Relaxed structures: CaLaCuTe3

Films of CaLaCuTe3 with (010) faces were cut to different thicknesses. Each has the bulk's composition, and bare surfaces. Indices refer to the conventional cell of the ordered crystal (P21/m). The in-plane lattice was held at the bulk's, and all atoms relaxed.

CaLaCuTe3 (P21/m), relaxed in PBEsol:
{"group": "P2_1/m", "cell": {"a": 8.865, "b": 4.277, "c": 9.769, "beta": 100.5}, "sites": [["Ca", "2e", 0.1826, 0.75, 0.2604], ["Cu", "2e", 0.076, 0.75, 0.5805], ["La", "2e", 0.3231, 0.25, 0.8287], ["Te", "2e", 0.071, 0.75, 0.8518], ["Te", "2e", 0.2243, 0.25, 0.5068], ["Te", "2e", 0.4117, 0.25, 0.1666]]}

CaLaCuTe3 (P21/m), relaxed in r2SCAN:
{"group": "P2_1/m", "cell": {"a": 8.9, "b": 4.337, "c": 10.132, "beta": 100.39}, "sites": [["Ca", "2e", 0.1885, 0.75, 0.2728], ["Cu", "2e", 0.0729, 0.75, 0.5785], ["La", "2e", 0.3222, 0.25, 0.8287], ["Te", "2e", 0.0667, 0.75, 0.8414], ["Te", "2e", 0.2274, 0.25, 0.5128], ["Te", "2e", 0.4082, 0.25, 0.1609]]}

CaLaCuTe3 (P21/m), relaxed in r2SCAN+rVV10:
{"group": "P2_1/m", "cell": {"a": 8.86, "b": 4.317, "c": 10.008, "beta": 100.51}, "sites": [["Ca", "2e", 0.1885, 0.75, 0.2699], ["Cu", "2e", 0.0734, 0.75, 0.5793], ["La", "2e", 0.3215, 0.25, 0.8298], ["Te", "2e", 0.0663, 0.75, 0.8452], ["Te", "2e", 0.228, 0.25, 0.5118], ["Te", "2e", 0.41, 0.25, 0.1636]]}

The (010) surface of CaLaCuTe3 (P21/m), 4.3 Å film, relaxed in HSE06:
12
Lattice="10.1182 0.0195 0 -1.6402 8.7256 0 0 0 15.14" pbc="T T F"
Te -0.019 7.98 5.828
Te -0.322 3.216 5.874
Cu 2.355 8.554 6.86
Te 4.145 6.61 7.16
La 1.101 5.564 7.27
Ca 7.23 7.311 7.283
Ca 1.248 1.434 7.857
La 7.378 3.181 7.87
Te 4.333 2.135 7.98
Cu 6.123 0.192 8.28
Te 8.497 0.766 9.312
Te 8.8 5.529 9.266

The (010) surface of CaLaCuTe3 (P21/m), 4.3 Å film, relaxed in PBEsol:
12
Lattice="9.7623 -0.0111 0 -1.6093 8.7241 0 0 0 15.14" pbc="T T F"
Te -0.016 7.968 5.834
Te -0.364 3.22 5.852
Cu 2.228 8.504 6.944
Te 4.025 6.606 7.177
La 1.081 5.528 7.254
Ca 7.006 7.277 7.32
Ca 1.147 1.436 7.82
La 7.072 3.185 7.886
Te 4.128 2.107 7.963
Cu 5.925 0.209 8.196
Te 8.169 0.745 9.306
Te 8.517 5.493 9.288

The (010) surface of CaLaCuTe3 (P21/m), 4.3 Å film, relaxed in r2SCAN:
12
Lattice="10.1379 0.0342 0 -1.6307 8.7433 0 0 0 15.14" pbc="T T F"
Te -0.305 3.237 5.874
Te 0.054 7.988 5.87
Cu 2.372 8.551 6.948
Te 4.195 6.636 7.156
La 1.151 5.553 7.317
Ca 7.277 7.34 7.282
La 7.356 3.225 7.823
Ca 1.23 1.437 7.858
Te 4.312 2.141 7.984
Cu 6.135 0.226 8.192
Te 8.454 0.789 9.271
Te 8.813 5.541 9.266

The (010) surface of CaLaCuTe3 (P21/m), 4.3 Å film, relaxed in r2SCAN+rVV10:
12
Lattice="10.0098 0.0131 0 -1.6281 8.7079 0 0 0 15.14" pbc="T T F"
Te 0.034 7.956 5.849
Te -0.339 3.2 5.867
Cu 2.325 8.512 6.944
Te 4.15 6.595 7.135
La 1.136 5.511 7.288
Ca 7.189 7.303 7.267
Ca 1.193 1.418 7.873
La 7.246 3.21 7.852
Te 4.232 2.126 8.005
Cu 6.057 0.209 8.196
Te 8.347 0.765 9.291
Te 8.72 5.521 9.273

The (010) surface of CaLaCuTe3 (P21/m), 6.4 Å film, relaxed in HSE06:
18
Lattice="10.1182 0.0195 0 -1.6402 8.7256 0 0 0 17.2801" pbc="T T F"
Te 5.741 1.062 5.828
Te 0.815 3.607 6.371
Te -0.069 8.044 6.38
La 8.028 3.078 6.496
Ca 5.973 7.545 6.739
Cu 2.379 8.276 7.033
Cu 5.876 0.673 8.64
Te 8.619 0.933 8.64
Ca 1.562 1.505 8.64
Te 7.307 5.26 8.64
La 0.542 5.971 8.64
Te 3.693 6.634 8.64
Cu 2.379 8.276 10.247
Ca 5.973 7.545 10.541
La 8.028 3.078 10.784
Te 0.815 3.607 10.91
Te -0.069 8.044 10.9
Te 5.741 1.062 11.452

The (010) surface of CaLaCuTe3 (P21/m), 6.4 Å film, relaxed in PBEsol:
18
Lattice="9.7623 -0.0111 0 -1.6093 8.7241 0 0 0 17.2801" pbc="T T F"
Te 5.475 0.932 5.928
Te 0.785 3.573 6.39
Te -0.255 7.978 6.433
La 7.615 3.107 6.454
Ca 6.122 7.625 6.765
Cu 2.15 8.276 7.271
Cu 5.685 0.601 8.64
Te 8.29 1.116 8.64
Ca 1.577 1.513 8.64
Te 6.987 5.205 8.64
La 0.528 5.864 8.64
Te 3.644 6.634 8.64
Cu 2.15 8.276 10.009
Ca 6.122 7.625 10.515
La 7.615 3.107 10.826
Te -0.255 7.978 10.847
Te 0.785 3.573 10.89
Te 5.475 0.932 11.352

The (010) surface of CaLaCuTe3 (P21/m), 6.4 Å film, relaxed in r2SCAN:
18
Lattice="10.1379 0.0342 0 -1.6307 8.7433 0 0 0 17.2801" pbc="T T F"
Te 5.656 1.124 5.948
Te 0.828 3.628 6.36
Te 0.104 8.122 6.379
La 8.068 3.058 6.513
Ca 5.827 7.529 6.763
Cu 2.454 8.32 7.29
Cu 5.9 0.806 8.64
Te 8.662 0.848 8.64
Ca 1.621 1.545 8.64
Te 7.334 5.276 8.64
La 0.519 5.996 8.64
Te 3.688 6.466 8.64
Cu 2.454 8.32 9.99
Ca 5.827 7.529 10.517
La 8.068 3.058 10.767
Te 0.828 3.628 10.92
Te 0.104 8.122 10.901
Te 5.656 1.124 11.332

The (010) surface of CaLaCuTe3 (P21/m), 6.4 Å film, relaxed in r2SCAN+rVV10:
18
Lattice="10.0098 0.0131 0 -1.6281 8.7079 0 0 0 17.2801" pbc="T T F"
Te 5.573 1.086 5.941
Te 0.857 3.592 6.365
Te -0.028 8.034 6.384
La 7.949 3.058 6.486
Ca 5.87 7.519 6.75
Cu 2.336 8.285 7.277
Cu 5.809 0.736 8.64
Te 8.543 0.909 8.64
Ca 1.622 1.52 8.64
Te 7.214 5.224 8.64
La 0.52 5.926 8.64
Te 3.669 6.51 8.64
Cu 2.336 8.285 10.003
Ca 5.87 7.519 10.531
La 7.949 3.058 10.794
Te 0.857 3.592 10.915
Te -0.028 8.034 10.896
Te 5.573 1.086 11.339

The (010) surface of CaLaCuTe3 (P21/m), 8.6 Å film, relaxed in HSE06:
24
Lattice="10.1182 0.0195 0 -1.6402 8.7256 0 0 0 19.4201" pbc="T T F"
Te 6.044 0.755 5.654
Te 1.046 3.493 6.234
Te 0.395 8.04 6.302
La 8.224 2.776 6.557
Ca 6.007 7.309 7.03
Cu 2.779 8.114 7.128
La 0.795 5.818 8.327
Ca 1.888 1.508 8.431
Cu 6.075 0.774 8.451
Te 7.619 5.113 8.473
Te 8.721 0.822 8.837
Te 3.8 6.718 9.135
Te 4.678 2.027 10.285
Te -0.243 7.923 10.584
Te 0.859 3.632 10.947
Ca 6.59 7.237 10.989
Cu 2.403 7.971 10.969
La 7.683 2.927 11.093
Cu 5.699 0.631 12.292
Ca 2.471 1.436 12.39
La 0.254 5.969 12.863
Te 8.083 0.705 13.118
Te 7.432 5.252 13.186
Te 2.434 7.99 13.766

The (010) surface of CaLaCuTe3 (P21/m), 8.6 Å film, relaxed in PBEsol:
24
Lattice="9.7623 -0.0111 0 -1.6093 8.7241 0 0 0 19.4201" pbc="T T F"
Te 5.722 0.712 5.728
Te 1.005 3.467 6.273
Te 0.221 7.989 6.343
La 7.841 2.763 6.614
Ca 5.876 7.351 7.03
Cu 2.569 8.083 7.217
Ca 1.851 1.481 8.434
La 0.726 5.77 8.353
Cu 5.841 0.709 8.464
Te 7.249 5.072 8.537
Te 8.422 0.826 8.871
Te 3.657 6.731 9.14
Te 4.496 1.982 10.28
Te -0.269 7.887 10.549
Te 0.904 3.641 10.884
Ca 6.302 7.232 10.986
Cu 2.312 8.004 10.956
La 7.427 2.943 11.067
Cu 5.584 0.63 12.203
Ca 2.277 1.362 12.39
La 0.312 5.95 12.806
Te 7.932 0.724 13.077
Te 7.148 5.246 13.147
Te 2.431 8.001 13.692

The (010) surface of CaLaCuTe3 (P21/m), 8.6 Å film, relaxed in r2SCAN:
24
Lattice="10.1379 0.0342 0 -1.6307 8.7433 0 0 0 19.4201" pbc="T T F"
Te 6.002 0.781 5.681
Te 1.063 3.511 6.253
Te 0.486 8.076 6.324
La 8.243 2.795 6.523
Ca 5.943 7.309 7.04
Cu 2.819 8.171 7.25
Cu 6.121 0.825 8.411
Ca 1.887 1.52 8.449
Te 7.635 5.145 8.447
La 0.806 5.839 8.358
Te 8.731 0.812 8.8
Te 3.803 6.738 9.2
Te 4.704 2.039 10.22
Te -0.224 7.965 10.62
Te 0.873 3.633 10.973
Ca 6.62 7.258 10.971
Cu 2.386 7.952 11.009
La 7.701 2.938 11.063
Cu 5.688 0.607 12.17
Ca 2.564 1.468 12.38
La 0.264 5.982 12.897
Te 8.021 0.701 13.096
Te 7.444 5.266 13.167
Te 2.505 7.997 13.739

The (010) surface of CaLaCuTe3 (P21/m), 8.6 Å film, relaxed in r2SCAN+rVV10:
24
Lattice="10.0098 0.0131 0 -1.6281 8.7079 0 0 0 19.4201" pbc="T T F"
Te 5.89 0.78 5.694
Te 1.096 3.504 6.267
Te 0.388 8.03 6.343
La 8.149 2.769 6.513
Ca 5.878 7.277 7.01
Cu 2.729 8.123 7.248
Cu 6.03 0.793 8.423
Te 7.497 5.088 8.45
La 0.768 5.805 8.377
Ca 1.878 1.513 8.47
Te 8.633 0.797 8.791
Te 3.749 6.703 9.185
Te 4.633 2.018 10.235
Te -0.251 7.924 10.629
La 7.614 2.916 11.043
Te 0.885 3.633 10.97
Ca 6.504 7.208 10.951
Cu 2.352 7.928 10.997
Cu 5.653 0.598 12.172
Ca 2.504 1.444 12.41
La 0.233 5.952 12.907
Te 7.993 0.691 13.077
Te 7.286 5.217 13.153
Te 2.492 7.941 13.726
